Relaxed structures: FeCo4

Films of FeCo4 with (001) faces were cut to different thicknesses. Each has the bulk's composition, and bare surfaces. Indices refer to the conventional cell of the ordered crystal (C2/m). On the cubic axes of the simpler crystal in which Fe and Co aren't told apart, (001) is of the type {311}. The in-plane lattice was held at the bulk's, and all atoms relaxed.

The (001) surface of FeCo4 (C2/m), 5.3 Å film, spin-polarized, relaxed in PBEsol (VASP):
5
Lattice="2.4634 0 0 -1.2317 4.0708 0 0 0 17.2654" pbc="T T F"
Co 1.232 1.135 6.638
Co 1.232 3.353 7.541
Fe 0 1.476 8.633
Co 0 3.67 9.724
Co 1.232 1.818 10.628

The (001) surface of FeCo4 (C2/m), 10.5 Å film, spin-polarized, relaxed in PBEsol (VASP):
10
Lattice="2.4634 0 0 -1.2317 4.0708 0 0 0 22.5264" pbc="T T F"
Co 1.232 1.163 6.659
Co 1.232 3.352 7.518
Fe 0 1.478 8.668
Co 0 3.664 9.677
Co 1.232 1.842 10.784
Co 1.232 4.062 11.742
Co 0 2.24 12.849
Fe 1.232 0.356 13.858
Co 1.232 2.552 15.009
Co 0 0.67 15.867

The (001) surface of FeCo4 (C2/m), 15.8 Å film, spin-polarized, relaxed in PBEsol (VASP):
15
Lattice="2.4634 0 0 -1.2317 4.0708 0 0 0 27.7875" pbc="T T F"
Co 1.232 1.156 6.654
Co 1.232 3.349 7.516
Fe 0 1.48 8.66
Co 0 3.669 9.68
Co 1.232 1.841 10.773
Co 1.232 4.065 11.753
Co 0 2.235 12.824
Fe 1.232 0.357 13.894
Co 1.232 2.551 14.963
Co 0 0.721 16.034
Co 0 2.945 17.015
Co 1.232 1.117 18.107
Fe 1.232 3.306 19.128
Co 0 1.437 20.272
Co 0 3.63 21.134
